Triclinic Ag2HgSnS2TeSe from first principles

Ag2HgSnS2TeSe was derived from Ag2HgSnS2Se2 (C2) by replacing 50% of the Se by Te in an ordered pattern.

Structure relaxed by r2SCAN in our DFT code. Relaxed separately: the hybrid HSE06 (our DFT code) and PBEsol (our DFT code).

Computing times, on virtual CPUs of a shared AMD EPYC server
Method | k-points | One run
r2SCAN (our DFT code) | 5×5×5 | 3 min on 1 CPU
PBEsol (our DFT code) | 5×5×5 | 88 s on 1 CPU
r2SCAN+D3(BJ) (our DFT code) | 5×5×5 | 96 s on 1 CPU
HLE17 (VASP) | 5×5×5 | not given
r2SCANh (VASP) | 3×3×3 | not given
HSE06 (our DFT code) | 3×3×3 | 1.7 min on 1 CPU
One run is the wall time to compute the 8-atom cell from scratch, at fixed geometry with those k-points, plus any analysis of its bands, orbitals and charges, which differs between methods. Semilocal runs correct the energies, forces and stresses of HSE06 (our DFT code) for a coarse k-mesh, and a single run's time leaves them out.

Spin-orbit coupling is left out of the properties listed below, though the crystal holds Hg and Te. The formation energy's elemental references include the S8 molecule. The HSE06 k-mesh is coarse, which can put its gap about 0.1 eV off.

The crystal is triclinic (P1). Its primitive cell in extended XYZ format, in Å:
8
Lattice="6.8132 -2.9732 0.0539 6.819 2.9875 -0.0084 -2.5891 -0.0592 5.4101" pbc="T T T"
S 7.384 -1.533 2.001
S 3.547 -1.589 3.418
Te 6.446 1.532 4.719
Se 4.659 1.549 0.736
Ag 2.66 0.029 1.706
Ag 8.477 -0.238 3.868
Sn 5.486 -2.882 2.693
Hg 4.216 0.027 5.417

At 0 K, r2SCAN finds no imaginary vibration at the zone centre.

Band gap (eV): r2SCAN gives 0.07, HSE06 gives 0.60, PBEsol gives 0.00
Formation energy (eV/atom): r2SCAN gives −0.273, HSE06 gives −0.298, PBEsol gives −0.193
Volume per atom (Å³): r2SCAN gives 27.52, HSE06 gives 27.77, PBEsol gives 26.66
Bulk modulus (GPa): PBEsol gives 50
Harmonic-mean electron mass (m_e): HSE06 gives 0.088
Harmonic-mean hole mass (m_e): HSE06 gives 0.23

The r2SCAN gap is so narrow that the bands may be crossed or inverted.